Crystal record: Fe9Ir3B4 (Pm)

The starting structure is Materials Project mp-1225266.

Method
VASP relaxed the atoms and the lattice in PBE, with PBE PAW potentials (B, Fe_pv, Ir), a 520 eV cutoff, Gaussian smearing of 0.1 eV and 6×4×5 k-points along the computed cell's own vectors. The spins are collinear and spin–orbit coupling is left out, so no moment has an orbital part. An atom's moment is the part within a sphere round it, so the atoms' moments needn't add up to the cell's. In a test, such moments on V to Ni lay typically 0.2 to 0.4 μB from measured ordered moments. In a test, a search of spin orders like the one below ended with antiparallel spins for three in four known antiferromagnets, and with parallel ones for seven in eight ferromagnets.

Computing times, on virtual CPUs of a shared server
Method | k-points | Work | Runs | Total CPU time
PBE (VASP) | 6×4×5 | 1 cell of 16 atoms, relaxed | 5 | 11 h
A total includes any relaxation, mostly from another method's geometry, and further runs for band edges, spin states, other properties or references, whose cells and meshes can differ.

The PBE formation energy is against the pure elements, each relaxed by the same method, and has no fitted corrections. In a test on known compounds, such values lay typically 0.05 eV per atom from measured enthalpies, and over 0.18 in one case of ten. It doesn't show whether the crystal is stable against other compounds.

Results
Net spin moment of the 16-atom cell: PBE gives 20.37 μB
Formation energy: PBE gives −0.211 eV/atom
Volume: PBE gives 10.51 Å³ per atom

In PBE the state given has parallel spins, and no gap or one of under 0.1 eV. Its spins started with sizes of 3 μB on Fe. The crystal was first relaxed from a start with parallel spins, and two other patterns of signs were then tried at that geometry. The first state is the one given. The nearest other had antiparallel spins that don't cancel, with a net moment of 2.42 μB for this cell, and lay 143 meV per atom of Fe above it. An order that wasn't tried may lie lower. The relaxation kept the symmetry of the atoms and their starting spins. Any distortions of under 0.02 Å were then averaged out.

Structure
The crystal is monoclinic (Pm). Its 16-atom cell in fractional coordinates:
a, b, c = 4.454, 6.941, 5.44 Å; α, β, γ = 90°, 89.96°, 90°
B 0.9139 0 0.8824
B 0.5756 0 0.3807
B 0.0872 0.5 0.1159
B 0.4134 0.5 0.6185
Fe 0.6468 0.1852 0.674
Fe 0.8594 0.8106 0.1821
Fe 0.3593 0.6948 0.324
Fe 0.143 0.3044 0.8218
Fe 0.3593 0.3052 0.324
Fe 0.143 0.6956 0.8218
Fe 0.6468 0.8148 0.674
Fe 0.8594 0.1894 0.1821
Fe 0.1223 0 0.5257
Ir 0.3666 0 0.027
Ir 0.8737 0.5 0.4751
Ir 0.6304 0.5 0.9709

Spin moments in μB, in the same order of atoms:
PBE: −0.12 −0.13 −0.10 −0.10 2.12 2.17 2.23 2.16 2.23 2.16 2.12 2.17 2.53 0.35 0.40 0.40